Relaxed structures: Sb3Te2

Superlattices of Sb3Te2 and Sb3S2 were built with (11-20) interfaces. Each has n planes of Te and then n of S, and n was varied. Each stands free: its atoms and lattice relaxed, so the two kinds of layer share one in-plane lattice. The two pure crystals are given unstrained, in the same structure.

Sb3Te2 (R-3m), relaxed in PBEsol (VASP):
{"group": "R-3m", "cell": {"a": 4.216, "c": 29.553}, "sites": [["Sb", "3a", 0, 0, 0], ["Sb", "6c", 0, 0, 0.1942], ["Te", "6c", 0, 0, 0.3961]]}

Sb3TeS (P2/m), 1 + 1 superlattice, unstable to distortion according to a learned potential, relaxed in PBEsol (VASP):
{"group": "P2/m", "cell": {"a": 7.015, "b": 4.065, "c": 10.026, "beta": 103.82}, "sites": [["S", "2m", 0.3799, 0, 0.1467], ["Sb", "1a", 0, 0, 0], ["Sb", "1e", 0.5, 0.5, 0], ["Sb", "2m", 0.2072, 0, 0.5643], ["Sb", "2n", 0.3103, 0.5, 0.3897], ["Te", "2n", 0.1007, 0.5, 0.8017]]}

Sb3TeS (P2/c), 2 + 2 superlattice, relaxed in PBEsol (VASP):
{"group": "P2/c", "cell": {"a": 9.998, "b": 8.302, "c": 7.049, "beta": 104.73}, "sites": [["S", "4g", 0.1534, 0.3783, 0.6384], ["Sb", "2e", 0, 0.1573, 0.75], ["Sb", "2e", 0, 0.3909, 0.25], ["Sb", "4g", 0.4091, 0.3796, 0.0584], ["Sb", "4g", 0.4197, 0.1325, 0.5454], ["Te", "4g", 0.1908, 0.1243, 0.1559]]}

Sb3S2 (R-3m), unstable to distortion according to a learned potential, relaxed in r2SCAN (VASP):
{"group": "R-3m", "cell": {"a": 4.027, "c": 28.08}, "sites": [["S", "6c", 0, 0, 0.3864], ["Sb", "3a", 0, 0, 0], ["Sb", "6c", 0, 0, 0.1958]]}

Sb3S2 (R-3m), unstable to distortion according to a learned potential, relaxed in PBEsol (VASP):
{"group": "R-3m", "cell": {"a": 3.941, "c": 27.719}, "sites": [["S", "6c", 0, 0, 0.3888], ["Sb", "3a", 0, 0, 0], ["Sb", "6c", 0, 0, 0.1982]]}
